Relaxed structures: SnO2

Films of SnO2 with (001) faces were cut to different thicknesses. Each has the bulk's composition, and bare surfaces. The in-plane lattice was held at the bulk's, and all atoms relaxed.

The (001) surface of SnO2 (Pbcn), 5.3 Å film, relaxed in r2SCAN (VASP):
12
Lattice="5.7538 0 0 0 4.7385 0 0 0 17.4374" pbc="T T F"
O 4.581 2.077 6.556
O 1.704 2.662 6.556
Sn 0.45 1.411 7.456
Sn 3.327 3.328 7.456
O 2.2 0.272 8.049
O 5.077 4.467 8.049
O 0.677 2.097 9.388
O 3.554 2.641 9.388
Sn 2.427 0.958 9.981
Sn 5.304 3.78 9.981
O 4.05 0.292 10.882
O 1.173 4.446 10.882

The (001) surface of SnO2 (Pbcn), 5.3 Å film, relaxed in PBEsol (VASP):
12
Lattice="5.757 0 0 0 4.7477 0 0 0 17.4374" pbc="T T F"
O 4.573 2.072 6.536
O 1.695 2.676 6.536
Sn 0.443 1.43 7.461
Sn 3.321 3.318 7.461
O 2.199 0.277 8.038
O 5.077 4.471 8.038
O 0.68 2.097 9.399
O 3.558 2.651 9.399
Sn 2.436 0.944 9.976
Sn 5.314 3.804 9.976
O 4.062 0.302 10.902
O 1.184 4.446 10.902

The (001) surface of SnO2 (Pbcn), 7.9 Å film, relaxed in r2SCAN (VASP):
18
Lattice="5.7538 0 0 0 4.7385 0 0 0 20.0645" pbc="T T F"
O 4.703 2.118 6.497
O 1.826 2.62 6.497
Sn 0.533 1.376 7.409
Sn 3.41 3.363 7.409
O 2.187 0.228 8.149
O 5.064 4.511 8.149
O 0.852 2.281 9.221
O 3.729 2.458 9.221
Sn 2.405 1.185 10.032
Sn 5.281 3.554 10.032
O 0.852 0.088 10.844
O 3.729 4.65 10.844
O 2.187 2.142 11.915
O 5.064 2.597 11.915
Sn 0.533 0.994 12.655
Sn 3.41 3.745 12.655
O 4.703 0.251 13.567
O 1.826 4.487 13.567

The (001) surface of SnO2 (Pbcn), 7.9 Å film, relaxed in PBEsol (VASP):
18
Lattice="5.757 0 0 0 4.7477 0 0 0 20.0645" pbc="T T F"
O 4.695 2.104 6.474
O 1.817 2.644 6.474
Sn 0.531 1.388 7.406
Sn 3.41 3.359 7.406
O 2.186 0.236 8.143
O 5.064 4.512 8.143
O 0.865 2.294 9.216
O 3.744 2.454 9.216
Sn 2.41 1.187 10.032
Sn 5.289 3.561 10.032
O 0.865 0.08 10.848
O 3.744 4.668 10.848
O 2.186 2.138 11.922
O 5.064 2.61 11.922
Sn 0.531 0.986 12.659
Sn 3.41 3.762 12.659
O 4.695 0.27 13.59
O 1.817 4.478 13.59

The (001) surface of SnO2 (Pbcn), 10.5 Å film, relaxed in r2SCAN (VASP):
24
Lattice="5.7538 0 0 0 4.7385 0 0 0 22.6915" pbc="T T F"
O 4.645 2.135 6.483
O 1.768 2.604 6.483
Sn 0.465 1.392 7.412
Sn 3.342 3.346 7.412
O 2.121 0.209 8.15
O 4.998 4.529 8.15
O 0.799 2.279 9.218
O 3.676 2.459 9.218
Sn 2.365 1.142 10.021
Sn 5.242 3.596 10.021
O 0.808 0.102 10.92
O 3.685 4.636 10.92
O 2.069 2.267 11.771
O 4.946 2.471 11.771
Sn 0.512 1.227 12.67
Sn 3.389 3.512 12.67
O 2.078 0.09 13.474
O 4.955 4.648 13.474
O 0.756 2.16 14.541
O 3.632 2.579 14.541
Sn 2.412 0.977 15.279
Sn 5.289 3.762 15.279
O 3.985 0.234 16.208
O 1.108 4.504 16.208

The (001) surface of SnO2 (Pbcn), 10.5 Å film, relaxed in PBEsol (VASP):
24
Lattice="5.757 0 0 0 4.7477 0 0 0 22.6915" pbc="T T F"
O 4.634 2.124 6.459
O 1.756 2.624 6.459
Sn 0.457 1.407 7.41
Sn 3.336 3.34 7.41
O 2.115 0.216 8.141
O 4.994 4.532 8.141
O 0.813 2.294 9.213
O 3.691 2.453 9.213
Sn 2.37 1.139 10.018
Sn 5.249 3.609 10.018
O 0.815 0.1 10.927
O 3.694 4.647 10.927
O 2.063 2.274 11.765
O 4.942 2.474 11.765
Sn 0.508 1.235 12.673
Sn 3.387 3.513 12.673
O 2.066 0.079 13.478
O 4.944 4.668 13.478
O 0.763 2.158 14.55
O 3.642 2.59 14.55
Sn 2.421 0.966 15.281
Sn 5.3 3.781 15.281
O 4.001 0.25 16.233
O 1.123 4.498 16.233

The (001) surface of SnO2 (Pbcn), 13.1 Å film, relaxed in r2SCAN (VASP):
30
Lattice="5.7538 0 0 0 4.7385 0 0 0 25.3186" pbc="T T F"
O 4.684 2.129 6.487
O 1.807 2.609 6.487
Sn 0.507 1.387 7.411
Sn 3.384 3.352 7.411
O 2.164 0.213 8.155
O 5.041 4.526 8.155
O 0.83 2.27 9.217
O 3.707 2.468 9.217
Sn 2.4 1.157 10.026
Sn 5.277 3.582 10.026
O 0.852 0.084 10.922
O 3.729 4.655 10.922
O 2.096 2.262 11.77
O 4.973 2.477 11.77
Sn 0.52 1.185 12.659
Sn 3.397 3.554 12.659
O 2.096 0.107 13.548
O 4.973 4.631 13.548
O 0.852 2.285 14.397
O 3.729 2.453 14.397
Sn 2.4 1.213 15.292
Sn 5.277 3.526 15.292
O 0.83 0.099 16.102
O 3.707 4.64 16.102
O 2.164 2.156 17.164
O 5.041 2.582 17.164
Sn 0.507 0.982 17.908
Sn 3.384 3.756 17.908
O 4.684 0.24 18.831
O 1.807 4.499 18.831

The (001) surface of SnO2 (Pbcn), 13.1 Å film, relaxed in PBEsol (VASP):
30
Lattice="5.757 0 0 0 4.7477 0 0 0 25.3186" pbc="T T F"
O 4.677 2.119 6.457
O 1.799 2.629 6.457
Sn 0.504 1.402 7.403
Sn 3.382 3.346 7.403
O 2.16 0.219 8.143
O 5.038 4.529 8.143
O 0.845 2.284 9.207
O 3.723 2.463 9.207
Sn 2.407 1.155 10.021
Sn 5.286 3.592 10.021
O 0.863 0.079 10.925
O 3.742 4.669 10.925
O 2.088 2.269 11.762
O 4.966 2.479 11.762
Sn 0.514 1.187 12.659
Sn 3.392 3.561 12.659
O 2.088 0.105 13.556
O 4.966 4.643 13.556
O 0.863 2.295 14.393
O 3.742 2.453 14.393
Sn 2.407 1.218 15.298
Sn 5.286 3.529 15.298
O 0.845 0.089 16.111
O 3.723 4.658 16.111
O 2.16 2.155 17.175
O 5.038 2.593 17.175
Sn 0.504 0.972 17.915
Sn 3.382 3.775 17.915
O 4.677 0.255 18.862
O 1.799 4.492 18.862
